Relaxed structures: Mn2CoAl

Shear strain was applied to Mn2CoAl between [110] and [001]. The strain is the decrease of the right angle between them, in hundredths of a radian. Only the atoms relaxed in the strained cells.

Mn2CoAl (F-43m), spin-polarized, relaxed in PBEsol (Quantum ESPRESSO) (doubtful):
{"group": "F-43m", "cell": {"a": 5.65}, "sites": [["Al", "4d", 0.25, 0.25, 0.75], ["Co", "4b", 0, 0, 0.5], ["Mn", "4a", 0, 0, 0], ["Mn", "4c", 0.25, 0.25, 0.25]]}

Mn2CoAl (F-43m), +1.8% shear strain between [110] and [001], spin-polarized, relaxed in PBEsol (Quantum ESPRESSO) (doubtful):
{"group": "Cm", "cell": {"a": 6.861, "b": 3.995, "c": 3.995, "beta": 124.58}, "sites": [["Al", "2a", 0.25, 0, 0.7496], ["Co", "2a", 0, 0.5, 0.5002], ["Mn", "2a", 0, 0, 0.0017], ["Mn", "2a", 0.25, 0.5, 0.2486]]}

Mn2CoAl (F-43m), +1.8% shear strain between [110] and [001], spin-polarized, relaxed in r2SCAN (GPAW) (doubtful):
{"group": "Cm", "cell": {"a": 7.188, "b": 4.185, "c": 4.186, "beta": 124.58}, "sites": [["Al", "2a", 0.2499, 0, 0.7473], ["Co", "2a", 0.0001, 0.5, 0.5002], ["Mn", "2a", 0.2501, 0.5, 0.2531], ["Mn", "2a", 0.5, 0.5, 0.9994]]}
